Ag4TeO5 (P-1)

Ag4TeO5 was built from Na4TeO5 (P-1) by replacing Na by Ag.

Method
VASP relaxed the cell in PBEsol, with PBE PAW potentials (O, Ag, Te), a 520 eV cutoff, Gaussian smearing of 0.02 eV. That geometry also served for SCAN (VASP). A copy was also relaxed with the machine-learned potential SevenNet-0.

Computing times, on virtual CPUs of a shared server
Method | k-points | One run
PBEsol (VASP) | 4×4×3 | 7.8 min on 2 CPUs
SCAN (VASP) | 4×4×3 | 6.7 min on 8 CPUs
SevenNet-0 | n/a | under 1 s on 1 CPU
One run is the wall time to compute the 20-atom cell from scratch, at fixed geometry with those k-points, plus any analysis of its bands, orbitals and charges, which differs between methods.

An atom moved by 0.9 Å as the cell relaxed, so its bonds may not be those that it was built with. The cell's proportions changed by 27% as it relaxed. Spin-orbit coupling is left out of the properties listed below, though the crystal holds Te.

Structure
The crystal is triclinic (P-1). Its primitive cell in POSCAR format:
Ag4TeO5
1.0
-6.2088 0.3098 -0.6169
1.658 -5.7743 0.3977
2.5189 2.7955 7.9621
O Ag Te
10 8 2
Direct
0.6113 0.5795 0.844
0.3887 0.4205 0.156
0.5834 0.8384 0.6117
0.4166 0.1616 0.3883
0.898 0.9299 0.2393
0.102 0.0701 0.7607
0.8536 0.1077 0.9672
0.1464 0.8923 0.0328
0.081 0.4407 0.307
0.919 0.5593 0.693
0.2228 0.4834 0.9008
0.4514 0.7956 0.3075
0.7622 0.3172 0.3656
0.2378 0.6828 0.6344
0.7772 0.5166 0.0992
0 0 0.5
0.5 0 0
0.5486 0.2044 0.6925
0.8547 0.8237 0.7997
0.1453 0.1763 0.2003

Properties
Property | Method and value
Band gap (eV) | PBEsol gives 0.00, SCAN gives 0.15
Formation energy (eV/atom) | PBEsol gives −0.475, SevenNet-0 gives −0.477
Volume per atom (Å³) | PBEsol gives 13.84, SevenNet-0 gives 14.89
Bulk modulus (GPa) | SevenNet-0 gives 44

It has no band gap in PBEsol.

Stability
At 0 K, SevenNet-0 finds a vibration that is very soft or unstable.